Computed properties of Hf5CN4 (I4/m)

Hf5CN4 was modelled from Ti5CN4 (I4/m; itself made from TiN by substitution) by replacing Ti by Hf.

Quantum ESPRESSO relaxed the cell in PBE, with GBRV 1.5 ultrasoft PBE pseudopotentials, cutoffs of 45 Ry for the orbitals and 360 Ry for the density, and Gaussian smearing of 0.1 eV. A copy was also relaxed with the machine-learned potential PET-OMat-S.

Computing times, on virtual CPUs of a shared server
Method | k-points | One run
PBE (Quantum ESPRESSO) | 7×7×7 | 1.9 min on 4 CPUs
revTPSS (VASP) | 7×7×7 | not given
PET-OMat-S | n/a | under 1 s on 1 CPU
One run is the wall time to compute the 10-atom cell from scratch, at fixed geometry with those k-points, plus any analysis of its bands, orbitals and charges, which differs between methods.

The formation energy's elemental references include diamond-cubic C. The density of states is a broadened average over interpolated bands, and can be 20% or more from the value at the Fermi level itself.

data_Hf5CN4
_symmetry_space_group_name_H-M 'I4/m'
_symmetry_Int_Tables_number 87
_cell_length_a 7.22
_cell_length_b 7.22
_cell_length_c 4.564
_cell_angle_alpha 90
_cell_angle_beta 90
_cell_angle_gamma 90
loop_
_atom_site_label
_atom_site_fract_x
_atom_site_fract_y
_atom_site_fract_z
C1 0 0 0
N1 0.1996 0.3999 0
Hf1 0.2972 0.0978 0
Hf2 0 0 0.5

Formation energy (eV/atom): PBE gives −1.623, PET-OMat-S gives −1.681
Volume per atom (Å³): PBE gives 11.90, PET-OMat-S gives 11.85
Bulk modulus (GPa): PET-OMat-S gives 251
Density of states at E_F (states/eV per atom): PBE gives 0.25

It has no band gap in PBE, and the states at the Fermi level are mainly Hf d.

At 0 K, PET-OMat-S finds no imaginary vibration in a supercell of 80 atoms.